Relaxed structures: Nb4AuSiC2

Films of Nb4AuSiC2 with (11-20) faces were cut to different thicknesses. Each has the bulk's composition, and bare surfaces. Indices refer to the conventional cell of the ordered crystal (P-6m2). The in-plane lattice was held at the bulk's, and all atoms relaxed.

Nb4AuSiC2 (P-6m2), relaxed in PBEsol:
{"group": "P-6m2", "cell": {"a": 3.171, "c": 13.023}, "sites": [["Au", "1e", "2/3", "1/3", 0], ["C", "2h", "1/3", "2/3", 0.2586], ["Nb", "2g", 0, 0, 0.1706], ["Nb", "2i", "2/3", "1/3", 0.3514], ["Si", "1b", 0, 0, 0.5]]}

The (11-20) surface of Nb4AuSiC2 (P-6m2), 4.8 Å film, relaxed in r2SCAN:
24
Lattice="12.9178 0 0 0 5.5778 0 0 0 16.1696" pbc="T T F"
Si 6.459 1.349 6.381
Au 0 2.607 6.365
Nb 2.267 0.819 6.65
Nb 10.651 0.819 6.65
Nb 4.375 2.853 6.558
Nb 8.543 2.853 6.558
C 3.387 4.702 6.564
C 9.53 4.702 6.564
Nb 4.752 0.005 8.085
Nb 8.165 0.005 8.085
C 3.389 1.825 8.085
C 9.528 1.825 8.085
Si 6.459 3.409 8.085
Nb 2.139 3.769 8.085
Nb 10.779 3.769 8.085
Au 0 5.337 8.085
Nb 2.267 0.819 9.52
Nb 10.651 0.819 9.52
Nb 4.375 2.853 9.612
Nb 8.543 2.853 9.612
C 3.387 4.702 9.606
C 9.53 4.702 9.606
Si 6.459 1.349 9.788
Au 0 2.607 9.805

The (11-20) surface of Nb4AuSiC2 (P-6m2), 4.8 Å film, relaxed in PBEsol:
24
Lattice="13.0237 0 0 0 5.492 0 0 0 16.1696" pbc="T T F"
Si 6.512 1.281 6.432
Au 0 2.58 6.509
Nb 4.444 2.811 6.567
Nb 8.58 2.811 6.567
C 3.43 4.626 6.564
C 9.594 4.626 6.564
Nb 2.286 0.808 6.679
Nb 10.738 0.808 6.679
Nb 4.769 0.009 8.085
Nb 8.255 0.009 8.085
C 3.439 1.816 8.085
C 9.585 1.816 8.085
Si 6.512 3.385 8.085
Nb 2.183 3.714 8.085
Nb 10.841 3.714 8.085
Au 0 5.245 8.085
Nb 2.286 0.808 9.49
Nb 10.738 0.808 9.49
Nb 4.444 2.811 9.603
Nb 8.58 2.811 9.603
C 3.43 4.626 9.605
C 9.594 4.626 9.605
Si 6.512 1.281 9.738
Au 0 2.58 9.66

The (11-20) surface of Nb4AuSiC2 (P-6m2), 6.3 Å film, relaxed in r2SCAN:
32
Lattice="12.9178 0 0 0 5.5778 0 0 0 17.7544" pbc="T T F"
Si 6.459 1.373 6.398
Nb 4.393 2.881 6.477
Nb 8.525 2.881 6.477
Nb 2.371 0.866 6.576
Nb 10.547 0.866 6.576
C 3.383 4.691 6.598
C 9.535 4.691 6.598
Au 0 2.351 7.373
Au 0 5.214 7.467
Si 6.459 3.598 7.84
Nb 4.738 0.046 8.061
Nb 8.18 0.046 8.061
C 3.49 1.924 8.085
C 9.428 1.924 8.085
Nb 2.27 3.776 8.21
Nb 10.648 3.776 8.21
Nb 2.27 0.987 9.544
Nb 10.648 0.987 9.544
Nb 4.738 2.835 9.693
Nb 8.18 2.835 9.693
C 3.49 4.713 9.67
C 9.428 4.713 9.67
Si 6.459 0.809 9.915
Au 0 2.425 10.288
Au 0 5.14 10.381
C 3.383 1.902 11.156
C 9.535 1.902 11.156
Nb 2.371 3.655 11.179
Nb 10.547 3.655 11.179
Nb 4.393 0.092 11.277
Nb 8.525 0.092 11.277
Si 6.459 4.162 11.356

The (11-20) surface of Nb4AuSiC2 (P-6m2), 6.3 Å film, relaxed in PBEsol:
32
Lattice="13.0237 0 0 0 5.492 0 0 0 17.7544" pbc="T T F"
Si 6.512 1.323 6.464
Nb 4.447 2.836 6.511
Nb 8.577 2.836 6.511
Nb 2.376 0.865 6.606
Nb 10.648 0.865 6.606
C 3.409 4.622 6.606
C 9.615 4.622 6.606
Au 0 2.321 7.404
Au 0 5.126 7.468
Si 6.512 3.558 7.867
Nb 4.747 0.045 8.076
Nb 8.277 0.045 8.076
C 3.508 1.89 8.093
C 9.516 1.89 8.093
Nb 2.285 3.716 8.203
Nb 10.739 3.716 8.203
Nb 2.285 0.97 9.552
Nb 10.739 0.97 9.552
Nb 4.747 2.79 9.679
Nb 8.277 2.79 9.679
C 3.508 4.636 9.661
C 9.516 4.636 9.661
Si 6.512 0.812 9.887
Au 0 2.38 10.287
Au 0 5.067 10.35
C 3.409 1.876 11.148
C 9.615 1.876 11.148
Nb 2.376 3.611 11.148
Nb 10.648 3.611 11.148
Nb 4.447 0.09 11.243
Nb 8.577 0.09 11.243
Si 6.512 4.069 11.29

The (11-20) surface of Nb4AuSiC2 (P-6m2), 7.9 Å film, relaxed in r2SCAN:
40
Lattice="12.9178 0 0 0 5.5778 0 0 0 19.3392" pbc="T T F"
Si 6.459 1.411 6.375
Au 0 2.74 6.406
Nb 4.315 2.857 6.479
Nb 8.603 2.857 6.479
C 3.264 4.69 6.546
C 9.654 4.69 6.546
Nb 2.153 0.829 6.669
Nb 10.765 0.829 6.669
Si 6.459 3.569 7.8
Nb 4.673 0.014 7.984
Nb 8.245 0.014 7.984
C 3.399 1.847 8.069
C 9.519 1.847 8.069
Nb 2.209 3.724 8.154
Nb 10.709 3.724 8.154
Au 0 5.376 8.198
Nb 2.334 0.929 9.67
Si 6.459 0.917 9.67
Nb 10.584 0.929 9.67
Au 0 2.546 9.67
Nb 4.616 2.786 9.67
Nb 8.302 2.786 9.67
C 3.487 4.666 9.67
C 9.431 4.666 9.67
Au 0 5.376 11.141
Nb 2.209 3.724 11.185
Nb 10.709 3.724 11.185
C 3.399 1.847 11.27
C 9.519 1.847 11.27
Nb 4.673 0.014 11.355
Nb 8.245 0.014 11.355
Si 6.459 3.569 11.539
Nb 2.153 0.829 12.67
Nb 10.765 0.829 12.67
C 3.264 4.69 12.793
C 9.654 4.69 12.793
Au 0 2.74 12.933
Nb 4.315 2.857 12.861
Nb 8.603 2.857 12.861
Si 6.459 1.411 12.964

The (11-20) surface of Nb4AuSiC2 (P-6m2), 7.9 Å film, relaxed in PBEsol:
40
Lattice="13.0237 0 0 0 5.492 0 0 0 19.3392" pbc="T T F"
Si 6.512 1.342 6.484
Nb 4.383 2.815 6.53
Nb 8.641 2.815 6.53
Au 0 2.745 6.551
C 3.307 4.62 6.561
C 9.717 4.62 6.561
Nb 2.161 0.808 6.705
Nb 10.862 0.808 6.705
Si 6.512 3.53 7.835
Nb 4.679 0.007 8.025
Nb 8.345 0.007 8.025
C 3.42 1.814 8.08
C 9.603 1.814 8.08
Nb 2.226 3.661 8.148
Nb 10.797 3.661 8.148
Au 0 5.315 8.218
Nb 2.331 0.905 9.67
Si 6.512 0.902 9.67
Nb 10.693 0.905 9.67
Au 0 2.556 9.67
Nb 4.622 2.739 9.67
Nb 8.401 2.739 9.67
C 3.486 4.588 9.67
C 9.537 4.588 9.67
Au 0 5.315 11.121
Nb 2.226 3.661 11.191
Nb 10.797 3.661 11.191
Nb 4.679 0.007 11.315
Nb 8.345 0.007 11.315
C 3.42 1.814 11.26
C 9.603 1.814 11.26
Si 6.512 3.53 11.504
Nb 2.161 0.808 12.634
Nb 10.862 0.808 12.634
Au 0 2.745 12.788
Nb 4.383 2.815 12.81
Nb 8.641 2.815 12.81
C 3.307 4.62 12.779
C 9.717 4.62 12.779
Si 6.512 1.342 12.856
